Trigonal Zr3TiFe8 from first principles

The starting structure is Materials Project mp-1215395.

VASP relaxed the atoms and the lattice in PBE, with PBE PAW potentials (Ti_pv, Fe_pv, Zr_sv), a 520 eV cutoff, Gaussian smearing of 0.1 eV and 6×6×6 k-points along the computed cell's own vectors. The spins are collinear and spin–orbit coupling is left out, so no moment has an orbital part. An atom's moment is the part within a sphere round it, so the atoms' moments needn't add up to the cell's. In a test, such moments on V to Ni lay typically 0.2 to 0.4 μB from measured ordered moments. In a test, a search of spin orders like the one below ended with antiparallel spins for three in four known antiferromagnets, and with parallel ones for seven in eight ferromagnets.

Computing times, on virtual CPUs of a shared Intel Xeon server
Method | k-points | Work | Runs | Total CPU time
PBE (VASP) | 6×6×6 | 1 cell of 12 atoms, relaxed | 5 | 7.8 h
A total includes any relaxation, mostly from another method's geometry, and further runs for band edges, spin states, other properties or references, whose cells and meshes can differ.

The PBE formation energy is against the pure elements, each relaxed by the same method, and has no fitted corrections. In a test on known compounds, such values lay typically 0.05 eV per atom from measured enthalpies, and over 0.18 in one case of ten. It doesn't show whether the crystal is stable against other compounds.

The crystal is trigonal, R3m (No. 160, hexagonal axes), with a = 4.924 Å, c = 24.135 Å. These and the sites are of the conventional cell, and the computed one has 12 atoms.

Element | Site | Position | Spin moment in PBE (μB)
Ti | 3a | 0, 0, 0.8743 | −0.76
Fe | 9b | 0.1665, 0.3331, 0.2699 | 1.89
Fe | 9b | 0.3345, 0.1672, 0.1052 | 1.90
Fe | 3a | 0, 0, 0.1878 | 1.88
Fe | 3a | 0, 0, 0.6875 | 1.88
Zr | 3a | 0, 0, 0.3755 | −0.41
Zr | 3a | 0, 0, 0.9978 | −0.39
Zr | 3a | 0, 0, 0.5019 | −0.38

Net spin moment of the 12-atom cell: PBE gives 12.07 μB
Formation energy: PBE gives −0.289 eV/atom
Volume: PBE gives 14.08 Å³ per atom

In PBE the state given has antiparallel spins that don't cancel, and no gap or one of under 0.1 eV. Its spins started with sizes of 3 μB on Fe. The crystal was first relaxed from a start with parallel spins, and two other patterns of signs were then tried at that geometry. The first state is the one given. The nearest other had antiparallel spins that cancel, and lay 36 meV per atom of Fe above it. An order that wasn't tried may lie lower. The relaxation kept the symmetry of the atoms and their starting spins. Any distortions of under 0.02 Å were then averaged out.